Yb2PdAuSb2 (P-4m2)

This crystal was modelled from YbPtSb (F-43m) by making a 1 + 1 superlattice of Pt and Pd (110) planes, then replacing Pt by Au.

How was it computed?
We optimised the atoms and lattice with plane-wave PBEsol in our DFT code, keeping the symmetry. For comparison we relaxed it with the hybrid HSE06 (our DFT code), the machine-learned potential SevenNet-l3i5 and mBEEF (VASP).

Computing times, on virtual CPUs of a shared AMD EPYC server
Method | k-points | One run
PBEsol (our DFT code) | 9×9×6 | 2.5 min on 1 CPU
mBEEF (VASP) | 9×9×6 | not given
r2SCAN (our DFT code) | 9×9×6 | 52 s on 2 CPUs
HSEsol (our DFT code) | 7×7×5 | 91 s on 12 CPUs
HSE06 (our DFT code) | 7×7×5 | 72 s on 16 CPUs
HSE06 (VASP) | 8×8×6 | not given
SevenNet-l3i5 | n/a | under 1 s on 1 CPU
One run is the wall time to compute the 6-atom cell from scratch, at fixed geometry with those k-points, plus any analysis of its bands, orbitals and charges, which differs between methods. HSE06 (VASP) takes its exact exchange from every second k-point along each axis.

mBEEF: The 4f electrons are frozen in the core as in Yb2+, so there are no 4f levels or moments. mBEEF (VASP): With the Yb_2 pseudopotential, volumes can be far from those in all-electron runs with the same functional: YbO's is 5% smaller and YbF2's over 10% smaller, while YbS's is 4% larger. HSE06 tends to make a metal's bands too wide and its moments too large, so a GGA is often nearer to measurement. mBEEF is a meta-GGA that was fitted to molecules, solids and adsorption together. The density of states is a broadened average over interpolated bands, and can be 20% or more from the value at the Fermi level itself. A review of the runs doubts the density of states from PBEsol (our DFT code) and r2SCAN (our DFT code), as the average over energy may be far from the value at the Fermi level itself, and can even change the other way. A review of the runs doubts the density of states from PBEsol (our DFT code) and r2SCAN (our DFT code), as the average over energy may be centred away from the program's own Fermi level.

Where are the atoms?
The crystal is tetragonal (P-4m2). Its primitive cell in extended XYZ format, in Å:
6
Lattice="0 4.649 0 0 0 4.649 6.6126 0 0" pbc="T T T"
Sb 3.239 0 0
Sb 0.067 2.324 2.324
Yb 0.019 0 0
Yb 3.288 2.324 2.324
Pd 1.653 2.324 0
Au 4.959 0 2.324

What does the calculation predict?
Formation energy (eV/atom): PBEsol gives −0.896, HSE06 gives −0.908, SevenNet-l3i5 gives −0.884, mBEEF gives −1.095
Volume per atom (Å³): PBEsol gives 23.82, HSE06 gives 25.15, SevenNet-l3i5 gives 24.91, mBEEF gives 23.68
Bulk modulus (GPa): PBEsol gives 80, SevenNet-l3i5 gives 70
Density of states at E_F (states/eV per atom): PBEsol gives 7.11, HSE06 gives 0.42, mBEEF gives 0.44
Shear modulus (GPa): PBEsol gives 34, SevenNet-l3i5 gives 21
Debye temperature from elasticity (K): PBEsol gives 211, SevenNet-l3i5 gives 168
Highest phonon at Γ (cm⁻¹): PBEsol gives 150, SevenNet-l3i5 gives 122

It has no band gap in PBEsol. It has none in HSEsol or HSE06 either. In VASP, PBEsol gives a density of states at E_F of 0.46 states/eV per atom.

What is known of its stability?
At 0 K, PBEsol finds no imaginary vibration at the zone centre.